Computed properties of Zr3Hf2AlC2 (P3m1)

Zr3Hf2AlC2 was modelled from Zr3Ta2AlC2 (P3m1; itself made from TiTaAlC by substitution) by replacing Ta by Hf.

Method
Structure relaxed by r2SCAN in our DFT code. Relaxed separately: PBEsol (our DFT code).

Computing times, on virtual CPUs of a shared AMD EPYC server
Method | k-points | One run
r2SCAN (our DFT code) | 15×15×3 | 1.9 min on 1 CPU
PBEsol (our DFT code) | 15×15×3 | 70 s on 1 CPU
SCAN (VASP) | 15×15×3 | not given
OFR2 (VASP) | 15×15×3 | not given
HSE06 (our DFT code) | 12×12×3 | 77 s on 8 CPUs
HSE03+SOC (our DFT code) | 12×12×3 | 4.5 min on 16 CPUs
One run is the wall time to compute the 8-atom cell from scratch, at fixed geometry with those k-points, plus any analysis of its bands, orbitals and charges, which differs between methods.

The formation energy's elemental references include diamond-cubic C. The resistivity is only the part that phonons cause in a perfect, ordered crystal, by the Boltzmann equation with harmonic phonons and no thermal expansion. In tests, half of 74 compounds measured 1.1 to 2 times r2SCAN's value, or 1.2 to 2.1 times PBEsol's, in part from their defects. A quarter measured more, carbides often several times as much, and a few about a third less than was computed. Spin-orbit coupling is left out, and can matter with Hf: in tests with Ta, W, Re, Ir and Pt, leaving it out put the resistivity 4 to 36% low. The mean over directions is the inverse of the mean conductivity, and is near a polycrystal's value.

Structure
The crystal is trigonal, P3m1 (No. 156), with a = 3.278 Å, c = 15.232 Å. Its sites are C 1a (0, 0, 0.5132), 1a (0, 0, 0.9875); Al 1b (1/3, 2/3, 0.7477); Zr 1c (2/3, 1/3, 0.2531), 1c (2/3, 1/3, 0.9050), 1b (1/3, 2/3, 0.0747); Hf 1b (1/3, 2/3, 0.4261), 1c (2/3, 1/3, 0.5927).

Properties
Method | Formation energy (eV/atom) | Volume per atom (Å³) | Resistivity from phonons at 300 K (mean over directions), in μΩ cm | Bulk modulus (GPa)
r2SCAN | −0.673 | 17.72 | 50.0 | n/a
PBEsol | −0.609 | 17.25 | 40.6 | 132

It has no band gap in r2SCAN, and the states at the Fermi level are mainly Zr d and Hf d. It has none in HSE06 or HSE03+SOC either.

Stability
At 0 K, r2SCAN finds no imaginary vibration in a supercell of 400 atoms.